Relaxed structures: VNbS4

In VNbS4, one V atom in 4 was replaced by Ti or Co. All runs used one cell of 24 atoms, in which the atoms and the lattice relaxed.

Ti substituting for V in VNbS4 (P-6m2), 1 in 4, spin-polarized, relaxed in PBE+D3(BJ) (VASP):
{"group": "P-6m2", "cell": {"a": 6.502, "c": 11.702}, "sites": [["Nb", "1f", "2/3", "1/3", 0.5], ["Nb", "3k", 0.1668, 0.3337, 0.5], ["S", "2g", 0, 0, 0.365], ["S", "2i", "2/3", "1/3", 0.1234], ["S", "6n", 0.1704, 0.3408, 0.1257], ["S", "6n", 0.5002, 0.0003, 0.3648], ["Ti", "1a", 0, 0, 0], ["V", "3j", 0.0025, 0.5012, 0]]}

Co substituting for V in VNbS4 (P-6m2), 1 in 4, relaxed in PBE+D3(BJ) (VASP):
{"group": "P-6m2", "cell": {"a": 6.422, "c": 11.646}, "sites": [["Co", "1a", 0, 0, 0], ["Nb", "1f", "2/3", "1/3", 0.5], ["Nb", "3k", 0.1669, 0.3338, 0.5], ["S", "2g", 0, 0, 0.3634], ["S", "2i", "2/3", "1/3", 0.1258], ["S", "6n", 0.0003, 0.5002, 0.3628], ["S", "6n", 0.1641, 0.3283, 0.1214], ["V", "3j", 0.5, 0, 0]]}
